Relaxed structures: Mo2Co3Ni

In Mo2Co3Ni, every Ni atom was replaced by Cu, Ag or Pt. Each began in the structure of Mo2Co3Ni, and the atoms and the lattice relaxed within its symmetry.

Mo2Co3Ni (P-6m2), spin-polarized, relaxed in r2SCAN:
{"group": "P-6m2", "cell": {"a": 2.635, "c": 12.455}, "sites": [["Co", "1d", "1/3", "2/3", 0.5], ["Co", "2h", "1/3", "2/3", 0.157], ["Mo", "2g", 0, 0, 0.3276], ["Ni", "1a", 0, 0, 0]]}

Mo2Co3Ni (P-6m2), spin-polarized, relaxed in HSE06 (doubtful):
{"group": "P-6m2", "cell": {"a": 2.671, "c": 12.673}, "sites": [["Co", "1d", "1/3", "2/3", 0.5], ["Co", "2h", "1/3", "2/3", 0.1565], ["Mo", "2g", 0, 0, 0.3269], ["Ni", "1a", 0, 0, 0]]}

Mo2Co3Ni (P-6m2), spin-polarized, relaxed in HSE12 (doubtful):
{"group": "P-6m2", "cell": {"a": 2.719, "c": 12.698}, "sites": [["Co", "1d", "1/3", "2/3", 0.5], ["Co", "2h", "1/3", "2/3", 0.1569], ["Mo", "2g", 0, 0, 0.3264], ["Ni", "1a", 0, 0, 0]]}

Mo2Co3Cu (P-6m2), spin-polarized, relaxed in PBEsol (doubtful):
{"group": "P-6m2", "cell": {"a": 2.631, "c": 12.231}, "sites": [["Co", "1d", "1/3", "2/3", 0.5], ["Co", "2h", "1/3", "2/3", 0.1633], ["Cu", "1a", 0, 0, 0], ["Mo", "2g", 0, 0, 0.3271]]}

Mo2Co3Cu (P-6m2), spin-polarized, relaxed in HSE12 (doubtful):
{"group": "P-6m2", "cell": {"a": 2.717, "c": 12.923}, "sites": [["Co", "1d", "1/3", "2/3", 0.5], ["Co", "2h", "1/3", "2/3", 0.163], ["Cu", "1a", 0, 0, 0], ["Mo", "2g", 0, 0, 0.3298]]}

Mo2Co3Ag (P-6m2), spin-polarized, relaxed in PBEsol:
{"group": "P-6m2", "cell": {"a": 2.677, "c": 12.603}, "sites": [["Ag", "1a", 0, 0, 0], ["Co", "1d", "1/3", "2/3", 0.5], ["Co", "2h", "1/3", "2/3", 0.1783], ["Mo", "2g", 0, 0, 0.3342]]}

Mo2Co3Ag (P-6m2), spin-polarized, relaxed in HSE12 (doubtful):
{"group": "P-6m2", "cell": {"a": 2.775, "c": 13.262}, "sites": [["Ag", "1a", 0, 0, 0], ["Co", "1d", "1/3", "2/3", 0.5], ["Co", "2h", "1/3", "2/3", 0.1774], ["Mo", "2g", 0, 0, 0.3361]]}

Mo2Co3Pt (P-6m2), spin-polarized, relaxed in PBEsol:
{"group": "P-6m2", "cell": {"a": 2.669, "c": 12.484}, "sites": [["Co", "1d", "1/3", "2/3", 0.5], ["Co", "2h", "1/3", "2/3", 0.1714], ["Mo", "2g", 0, 0, 0.3328], ["Pt", "1a", 0, 0, 0]]}

Mo2Co3Pt (P-6m2), spin-polarized, relaxed in HSE06 (doubtful):
{"group": "P-6m2", "cell": {"a": 2.704, "c": 13.031}, "sites": [["Co", "1d", "1/3", "2/3", 0.5], ["Co", "2h", "1/3", "2/3", 0.1679], ["Mo", "2g", 0, 0, 0.333], ["Pt", "1a", 0, 0, 0]]}

Mo2Co3Pt (P-6m2), spin-polarized, relaxed in HSE12 (doubtful):
{"group": "P-6m2", "cell": {"a": 2.75, "c": 13.035}, "sites": [["Co", "1d", "1/3", "2/3", 0.5], ["Co", "2h", "1/3", "2/3", 0.1669], ["Mo", "2g", 0, 0, 0.3319], ["Pt", "1a", 0, 0, 0]]}

Mo2Co3Ag (P-6m2), held on the lattice of Mo2Co3Ni, spin-polarized, relaxed in r2SCAN:
{"group": "P-6m2", "cell": {"a": 2.635, "c": 12.455}, "sites": [["Ag", "1a", 0, 0, 0], ["Co", "1d", "1/3", "2/3", 0.5], ["Co", "2h", "1/3", "2/3", 0.174], ["Mo", "2g", 0, 0, 0.3351]]}

Mo2Co3Ag (P-6m2), held on the lattice of Mo2Co3Ni, spin-polarized, relaxed in PBEsol:
{"group": "P-6m2", "cell": {"a": 2.619, "c": 12.188}, "sites": [["Ag", "1a", 0, 0, 0], ["Co", "1d", "1/3", "2/3", 0.5], ["Co", "2h", "1/3", "2/3", 0.1749], ["Mo", "2g", 0, 0, 0.3328]]}

Mo2Co3Ag (P-6m2), held on the lattice of Mo2Co3Ni, spin-polarized, relaxed in HSE12 (doubtful):
{"group": "P-6m2", "cell": {"a": 2.719, "c": 12.695}, "sites": [["Ag", "1a", 0, 0, 0], ["Co", "1d", "1/3", "2/3", 0.5], ["Co", "2h", "1/3", "2/3", 0.1738], ["Mo", "2g", 0, 0, 0.3342]]}
